Relaxed structures: TaNbSe2Te2

One point defect at a time was put into TaNbSe2Te2: Te-on-Se antisite; Te vacancy. The perfect cell has 24 atoms. Its lattice was held, and the atoms relaxed.

A neutral Te-on-Se antisite in TaNbSe2Te2 (P-6m2), 24-atom cell, relaxed in PBE+D3(BJ) (VASP):
{"group": "P3m1", "cell": {"a": 7.021, "c": 13.095}, "sites": [["Nb", "1a", 0, 0, 0.4979], ["Nb", "3d", 0.5089, 0.0179, 0.4967], ["Se", "1b", "1/3", "2/3", 0.3798], ["Se", "3d", 0.329, 0.1645, 0.37], ["Se", "3d", 0.3322, 0.1661, 0.6251], ["Ta", "1b", "1/3", "2/3", 0.0005], ["Ta", "3d", 0.3275, 0.1638, 0.001], ["Te", "1a", 0, 0, 0.1481], ["Te", "1a", 0, 0, 0.8535], ["Te", "1b", "1/3", "2/3", 0.6346], ["Te", "3d", 0.0003, 0.5002, 0.1453], ["Te", "3d", 0.5003, 0.0007, 0.857]]}

A neutral Te vacancy in TaNbSe2Te2 (P-6m2), 24-atom cell, relaxed in PBE+D3(BJ) (VASP):
{"group": "P3m1", "cell": {"a": 7.021, "c": 13.095}, "sites": [["Nb", "1a", 0, 0, 0.5025], ["Nb", "3d", 0.0105, 0.5052, 0.5008], ["Se", "1b", "1/3", "2/3", 0.3709], ["Se", "1b", "1/3", "2/3", 0.6306], ["Se", "3d", 0.3349, 0.1674, 0.3769], ["Se", "3d", 0.3359, 0.168, 0.6257], ["Ta", "1b", "1/3", "2/3", 0.0001], ["Ta", "3d", 0.2873, 0.1437, 0.9956], ["Te", "1a", 0, 0, 0.1632], ["Te", "3d", 0.5019, 0.0039, 0.8566], ["Te", "3d", 0.5037, 0.0075, 0.137]]}
